Relaxed structures: Zn3PrBi2

Biaxial strain was applied to Zn3PrBi2 in the (0001) plane. Positive strain is tensile. The atoms and the rest of the lattice relaxed, so that the only stress is the imposed one.

Zn3PrBi2 (P-3m1), spin-polarized, relaxed in PBEsol (VASP):
{"group": "P-3m1", "cell": {"a": 4.916, "c": 6.429}, "sites": [["Bi", "2d", "1/3", "2/3", 0.7915], ["Pr", "1b", 0, 0, 0.5], ["Zn", "1a", 0, 0, 0], ["Zn", "2d", "1/3", "2/3", 0.255]]}

Zn3PrBi2 (P-3m1), +1.2% biaxial strain in the (0001) plane, spin-polarized, relaxed in PBEsol (VASP):
{"group": "P-3m1", "cell": {"a": 4.975, "c": 6.376}, "sites": [["Bi", "2d", "1/3", "2/3", 0.7875], ["Pr", "1b", 0, 0, 0.5], ["Zn", "1a", 0, 0, 0], ["Zn", "2d", "1/3", "2/3", 0.2489]]}

Zn3PrBi2 (P-3m1), +2.4% biaxial strain in the (0001) plane, spin-polarized, relaxed in PBEsol (VASP):
{"group": "P-3m1", "cell": {"a": 5.034, "c": 6.325}, "sites": [["Bi", "2d", "1/3", "2/3", 0.7845], ["Pr", "1b", 0, 0, 0.5], ["Zn", "1a", 0, 0, 0], ["Zn", "2d", "1/3", "2/3", 0.2462]]}

Zn3PrBi2 (P-3m1), +3.6% biaxial strain in the (0001) plane, spin-polarized, relaxed in PBEsol (VASP):
{"group": "P-3m1", "cell": {"a": 5.093, "c": 6.271}, "sites": [["Bi", "2d", "1/3", "2/3", 0.782], ["Pr", "1b", 0, 0, 0.5], ["Zn", "1a", 0, 0, 0], ["Zn", "2d", "1/3", "2/3", 0.245]]}

Zn3PrBi2 (P-3m1), +3.6% biaxial strain in the (0001) plane, other dimensions held, spin-polarized, relaxed in PBEsol (VASP):
{"group": "P-3m1", "cell": {"a": 5.093, "c": 6.428}, "sites": [["Bi", "2d", "1/3", "2/3", 0.7834], ["Pr", "1b", 0, 0, 0.5], ["Zn", "1a", 0, 0, 0], ["Zn", "2d", "1/3", "2/3", 0.2405]]}
